Crystal record: Ta5W2 (R-3m)

The starting structure is a calculated one from the Alexandria database (agm005531820).

How was it computed?
We optimised the atoms and lattice with plane-wave r2SCAN in our DFT code, keeping the symmetry. We then ran the hybrid HSE06 (our DFT code) on the result. For comparison we relaxed it with PBEsol (our DFT code) and the machine-learned potential PET-OMAD-S.

Computing times, on virtual CPUs of a shared AMD EPYC server
Method | k-points | One run
r2SCAN (our DFT code) | 9×9×9 | 70 s on 1 CPU
r2SCAN (VASP) | 9×9×9 | not given
PBEsol (our DFT code) | 9×9×9 | 39 s on 1 CPU
r2SCAN+rVV10 (our DFT code) | 9×9×9 | 44 s on 1 CPU
HSE06 (our DFT code) | 9×9×9 | 59 s on 12 CPUs
HISS (our DFT code) | 9×9×9 | 59 s on 12 CPUs
PET-OMAD-S | n/a | under 1 s on 1 CPU
One run is the wall time to compute the 7-atom cell from scratch, at fixed geometry with those k-points, plus any analysis of its bands, orbitals and charges, which differs between methods.

HSE06 tends to make a metal's bands too wide and its moments too large, so a GGA is often nearer to measurement. The density of states is a broadened average over interpolated bands, and can be 20% or more from the value at the Fermi level itself.

Where are the atoms?
{"space_group": "R-3m (No. 166, hexagonal axes)", "abc_angstrom": [4.631, 4.631, 19.603], "angles": [90, 90, 120], "sites": [["Ta", "3a", 0, 0, 0], ["Ta", "6c", 0, 0, 0.1465], ["Ta", "6c", 0, 0, 0.4257], ["W", "6c", 0, 0, 0.2849]]}

What does the calculation predict?
Property | r2SCAN | HSE06 | PBEsol | PET-OMAD-S
Formation energy (eV/atom) | −0.059 | n/a | −0.059 | −0.049
Volume per atom (Å³) | 17.34 | n/a | 16.99 | 17.03
Bulk modulus (GPa) | n/a | n/a | 236 | 200
Density of states at E_F (states/eV per atom) | 0.91 | 0.72 | 0.97 | n/a
Shear modulus (GPa) | n/a | n/a | 81 | 42
Debye temperature from elasticity (K) | n/a | n/a | 278 | 202
Highest phonon at Γ (cm⁻¹) | n/a | n/a | 186 | 179

It has no band gap in r2SCAN, and the states at the Fermi level are mainly Ta d and W d. It has none in HSE06 or HISS either.

What is known of its stability?
At 0 K, PBEsol finds no imaginary vibration at the zone centre.